Tetragonal In3PtAu2 from first principles

This crystal was modelled from Mg3PtAu2 (P4/mmm) by replacing Mg by In.

VASP relaxed the cell in PBEsol, with PBE PAW potentials (In_d, Pt, Au), a 450 eV cutoff, Gaussian smearing of 0.1 eV. A copy was also relaxed with the machine-learned potential PET-OMAD-S and r2SCAN (VASP).

Computing times, on virtual CPUs of a shared Intel Xeon server
Method | k-points | One run
PBEsol (VASP) | 12×12×4 | 2.2 min on 1 CPU
r2SCAN (VASP) | 12×12×4 | 2.3 min on 2 CPUs
OFR2 (VASP) | 12×12×4 | 2.5 min on 1 CPU
HSE06 (VASP) | 10×10×4 | 12 min on 16 CPUs
HSE03 (VASP) | 10×10×4 | 14 min on 16 CPUs
PET-OMAD-S | n/a | under 1 s on 1 CPU
One run is the wall time to compute the 6-atom cell from scratch, at fixed geometry with those k-points, plus any analysis of its bands, orbitals and charges, which differs between methods. HSE06 (VASP) takes its exact exchange from every second k-point along each axis. HSE03 (VASP) takes its exact exchange from every second k-point along each axis.

A machine-learned potential finds that this structure, once disturbed, distorts and gains at least 73 meV per atom. The density of states is a broadened average over interpolated bands, and can be 20% or more from the value at the Fermi level itself.

The crystal is tetragonal (P4/mmm). Its primitive cell in POSCAR format:
In3PtAu2
1.0
3.5352 0 0
0 3.5352 0
0 0 9.0872
In Pt Au
3 1 2
Direct
0 0 0
0 0 0.34
0 0 0.66
0.5 0.5 0.5
0.5 0.5 0.1729
0.5 0.5 0.8271

At 0 K, PBEsol finds almost no stiffness against one strain, though local-orbital LDA in the program SIESTA finds no imaginary vibration at the zone centre.

Property | PBEsol | PET-OMAD-S | r2SCAN
Formation energy (eV/atom) | −0.189 | −0.175 | −0.221
Volume per atom (Å³) | 18.93 | 18.97 | 19.45
Density of states at E_F (states/eV per atom) | 0.32 | n/a | 0.34
Highest phonon at Γ (cm⁻¹) | 167 | 179 | 174

It has no band gap in PBEsol. It has none in HSE06 or HSE03 either.